Relaxed structures: B6As

One point defect at a time was put into B6As: As-on-B antisite (next to 6 B); As vacancy; O interstitial. The perfect cell has 56 atoms. Its lattice was held, and the atoms relaxed.

A neutral As-on-B antisite (next to 6 B) in B6As (R-3m), 56-atom cell, relaxed in PBEsol (VASP):
56
Lattice="-6.1308 3.5396 -3.9502 6.1308 3.5396 -3.9502 0 -7.0793 -3.9502" pbc="T T T"
As -0.69 0.398 -9.8
As 3.083 -1.78 -8.706
As -3.047 -1.742 -8.698
As -0.014 3.51 -8.698
B 4.772 -2.755 -8.335
B -4.718 -2.742 -8.305
B 0.016 5.457 -8.305
B -1.37 -2.742 -8.25
B 1.394 -2.749 -8.245
B -3.135 0.203 -8.174
B 3.078 0.168 -8.245
B -1.743 2.614 -8.174
B 1.69 2.557 -8.25
B 0.001 -1.936 -7.607
B 1.677 0.967 -7.607
B -1.773 1.024 -7.487
As -0.051 0.029 -7.267
B -4.897 -2.944 -6.633
B 0.101 5.713 -6.633
B 0.008 -4.615 -6.496
B -0.937 -2.97 -6.504
B 0.928 -2.967 -6.501
B 3.033 0.679 -6.501
B -4.047 2.336 -6.48
B 2.104 2.297 -6.504
B 4.001 2.301 -6.496
B -3.116 0.708 -6.441
B -2.172 2.345 -6.441
B -3.907 -2.293 -5.39
B 0.032 4.53 -5.39
B -2.083 -2.3 -5.35
B 2.029 -2.275 -5.32
B -3.051 -0.66 -5.34
B 2.985 -0.619 -5.32
B -0.953 2.972 -5.34
B 0.95 2.954 -5.35
B 3.789 -2.187 -5.242
As -0.027 0.015 -4.737
B -1.672 -0.966 -4.259
B 0.001 1.931 -4.259
B 1.619 -0.935 -4.235
B 0.004 -5.519 -3.66
B -4.704 2.716 -3.699
B 4.782 2.756 -3.66
B -1.694 -2.574 -3.612
B 1.626 -2.545 -3.579
B -3.068 -0.189 -3.612
B 3.017 -0.136 -3.579
B -1.37 2.751 -3.612
B 1.382 2.754 -3.612
As -0.031 -3.573 -3.184
As -3.041 1.756 -3.201
As 3.079 1.814 -3.184
B -0.93 -0.532 -1.473
B 0.934 -0.539 -1.462
B -0.005 1.072 -1.473

A neutral As vacancy in B6As (R-3m), 56-atom cell, spin-polarized, relaxed in PBEsol (VASP):
{"group": "R3m", "cell": {"a": 12.262, "c": 11.851}, "sites": [["As", "3a", 0, 0, 0.587], ["As", "9b", 0.0003, 0.5001, 0.3986], ["As", "9b", 0.0008, 0.5004, 0.6004], ["B", "9b", 0.0509, 0.1017, 0.1189], ["B", "9b", 0.0749, 0.1498, 0.9722], ["B", "9b", 0.092, 0.1839, 0.361], ["B", "9b", 0.1033, 0.0516, 0.8813], ["B", "9b", 0.1061, 0.553, 0.8825], ["B", "9b", 0.1502, 0.0751, 0.0281], ["B", "9b", 0.1823, 0.0912, 0.6386], ["B", "9b", 0.2177, 0.4354, 0.4523], ["B", "18c", 0.0151, 0.256, 0.3058], ["B", "18c", 0.0548, 0.4498, 0.1194], ["B", "18c", 0.0914, 0.4072, 0.3615], ["B", "18c", 0.1155, 0.3835, 0.2153]]}

A neutral O interstitial in B6As (R-3m), 56-atom cell, relaxed in PBEsol (VASP):
57
Lattice="-6.1308 3.5396 -3.9502 6.1308 3.5396 -3.9502 0 -7.0793 -3.9502" pbc="T T T"
B -0.02 -1.101 -10.458
B 0.909 0.565 -10.486
B -0.979 0.51 -10.431
B -2.097 1.047 -9.174
As -3.076 -1.841 -8.662
As 3.055 -1.695 -8.71
As -0.086 3.54 -8.701
B 3.055 0.308 -8.443
B -4.795 -2.757 -8.251
B -1.356 -2.757 -8.251
B 1.654 2.657 -8.331
B 1.408 -2.736 -8.238
B 4.702 -2.736 -8.238
B -0.051 5.482 -8.245
B -3.076 0.059 -8.112
B -1.667 2.447 -8.131
B 1.648 1.08 -7.74
B 0.037 -1.954 -7.583
B -1.675 0.873 -7.47
As 0.07 -0.012 -7.132
B 3.055 0.902 -6.77
B 2.094 2.386 -6.587
B 4.016 2.386 -6.587
B -0.001 -4.641 -6.508
B -0.93 -2.974 -6.536
B 0.959 -3.03 -6.481
B -3.076 0.676 -6.435
B -4.038 2.263 -6.436
B -2.114 2.263 -6.436
O 3.055 -0.37 -6.294
B -4.038 -2.216 -5.485
B -2.113 -2.216 -5.485
B -3.076 -0.617 -5.391
B -0.928 2.974 -5.355
B 0.963 3.007 -5.382
B 0.013 4.629 -5.37
B 2.076 -2.493 -5.224
B 3.055 -1.038 -5.149
As 0.066 0 -4.751
B -1.675 -0.883 -4.381
B 0.03 1.943 -4.295
B 1.646 -1.092 -4.181
B -1.669 -2.46 -3.79
B -3.076 -0.111 -3.687
B -0.058 -5.493 -3.633
B 3.055 -0.266 -3.563
B -4.787 2.741 -3.634
B -1.365 2.741 -3.634
B 1.399 2.732 -3.633
B 4.712 2.732 -3.633
B 1.654 -2.667 -3.52
As -0.091 -3.552 -3.182
As 3.055 1.715 -3.173
As -3.076 1.808 -3.203
B 0.907 -0.565 -1.405
B -0.983 -0.533 -1.432
B -0.034 1.09 -1.42
